Cs4SnPb3I12 (I4/m)

This crystal was derived from CsSnI3 (P4/mbm) by replacing 75% of the Sn by Pb in an ordered pattern.

Method
The geometry is from PBE (Quantum ESPRESSO, 60 Ry cutoff) under symmetry constraints. Single-point runs followed with the hybrid HSE06+D3(BJ) (VASP). Values from the machine-learned potential PET-MAD-S 1.6 follow a separate relaxation.

Computing times, on virtual CPUs of a shared server
Method | k-points | One run
PBE (Quantum ESPRESSO) | 2×2×2 | 7.3 min on 8 CPUs
HSE06+D3(BJ) (VASP) | 1×1×1 | not given
PET-MAD-S 1.6 | n/a | under 1 s on 1 CPU
One run is the wall time to compute the 20-atom cell from scratch, at fixed geometry with those k-points, plus any analysis of its bands, orbitals and charges, which differs between methods.

The HSE06+D3(BJ) k-mesh misses a band edge, which was reached by a step of 0.58 eV along the PBE bands. Spin-orbit coupling is left out of the properties listed below, though the crystal holds I and Pb. The formation energy's elemental references include the I2 molecule.

Structure
Tetragonal, I4/m (No. 87), with a = 12.463 Å, c = 12.961 Å
Pb 4c (0, 1/2, 0), 2b (0, 0, 1/2)
Sn 2a (0, 0, 0)
I 8h (0.4336, 0.2501, 0), 8h (0.0629, 0.2476, 0), 4d (0, 1/2, 1/4), 4e (0, 0, 0.2476)
Cs 8f (1/4, 1/4, 1/4)

Cs has 8 I at 3.97 to 4.41 Å; Sn has 6 I at 3.18 to 3.21 Å; Pb has 6 I at 3.22 to 3.27 Å.

Properties
Property | Method and value
Band gap (eV) | PBE gives 1.30, HSE06+D3(BJ) gives 1.95
Formation energy (eV/atom) | PBE gives −1.132, PET-MAD-S 1.6 gives −1.309
Volume per atom (Å³) | PBE gives 50.33, PET-MAD-S 1.6 gives 48.80
Bulk modulus (GPa) | PET-MAD-S 1.6 gives 16

In PBE the gap is direct in this ordered cell; the valence edge is mainly I p; the conduction edge is mainly Pb p and Sn p.

Stability
At 0 K, PET-MAD-S 1.6 finds no imaginary vibration at the zone centre.